Relaxed structures: GaAlBN3

Hydrostatic pressure was applied to GaAlBN3. The atoms and the lattice relaxed at each pressure.

GaAlBN3 (P3m1), at 6 GPa, relaxed in PBE (VASP):
{"group": "P3m1", "cell": {"a": 2.963, "c": 14.566}, "sites": [["Al", "1a", 0, 0, 0.1679], ["Al", "1b", "1/3", "2/3", 0.6682], ["B", "1a", 0, 0, 0.503], ["B", "1a", 0, 0, 0.8176], ["Ga", "1b", "1/3", "2/3", 0.3465], ["Ga", "1b", "1/3", "2/3", 0.9864], ["N", "1a", 0, 0, 0.0406], ["N", "1a", 0, 0, 0.3994], ["N", "1a", 0, 0, 0.7141], ["N", "1b", "1/3", "2/3", 0.2146], ["N", "1b", "1/3", "2/3", 0.5389], ["N", "1b", "1/3", "2/3", 0.8529]]}
